Trigonal In6GaAs2Sb5 from first principles

The starting structure is that of InSb (F-43m), with 2/7 of the Sb replaced by As and 1/7 of the In replaced by Ga in one ordered arrangement.

r2SCAN: meta-GGA DFT (our DFT code), gave the structure
PBEsol: plane-wave DFT (our DFT code), relaxed for itself
PET-OMAD-S: machine-learned potential, relaxed for itself

Computing times, on virtual CPUs of a shared AMD EPYC server
Method | k-points | One run
r2SCAN (our DFT code) | 6×6×6 | 2.1 min on 2 CPUs
r2SCAN (VASP) | 6×6×6 | not given
PBEsol (our DFT code) | 6×6×6 | 2.4 min on 1 CPU
r2SCAN+D4 (our DFT code) | 6×6×6 | 97 s on 2 CPUs
HSE06 (our DFT code) | 3×3×3 | 79 s on 4 CPUs
r2SCANh (VASP) | 3×3×3 | not given
PET-OMAD-S | n/a | under 1 s on 1 CPU
One run is the wall time to compute the 14-atom cell from scratch, at fixed geometry with those k-points, plus any analysis of its bands, orbitals and charges, which differs between methods. Semilocal runs correct the energies, forces and stresses of HSE06 (our DFT code) for a coarse k-mesh, and a single run's time leaves them out.

The hardness isn't simulated, but is estimated as 0.151 times the shear modulus, by Teter's empirical rule. In tests on known covalent crystals, that was typically within 20% of the measured hardness, and at times 50% off. It leaves out the hardening of real samples by alloying, dopants and other defects.

The crystal is trigonal (R3m). Its primitive cell in fractional coordinates:
a, b, c = 4.513, 4.513, 25.91 Å; α, β, γ = 90°, 95°, 120°
Ga 0.8566 0.4283 0.2849
As 0.2065 0.1032 0.3097
As 0.7928 0.3964 0.1892
In 0.0063 0.0032 0.0095
In 0.5735 0.2868 0.8603
In 0.1406 0.5703 0.7109
In 0.7077 0.8538 0.5615
In 0.2749 0.1374 0.4123
In 0.4394 0.7197 0.1591
Sb 0.9331 0.9666 0.8997
Sb 0.5004 0.2502 0.7506
Sb 0.0676 0.5338 0.6014
Sb 0.6348 0.8174 0.4523
Sb 0.3658 0.6829 0.0487

At 0 K, PBEsol finds no imaginary vibration at the zone centre.

Property | r2SCAN | PBEsol | PET-OMAD-S
Formation energy (eV/atom) | −0.238 | −0.074 | −0.081
Bulk modulus (GPa) | n/a | 46 | 45
Vickers hardness estimate (GPa) | n/a | 3.2 | 3.2
Shear modulus (GPa) | n/a | 21 | 21

The hybrid r2SCANh in our DFT code has no result, as its electronic state failed the program's own checks.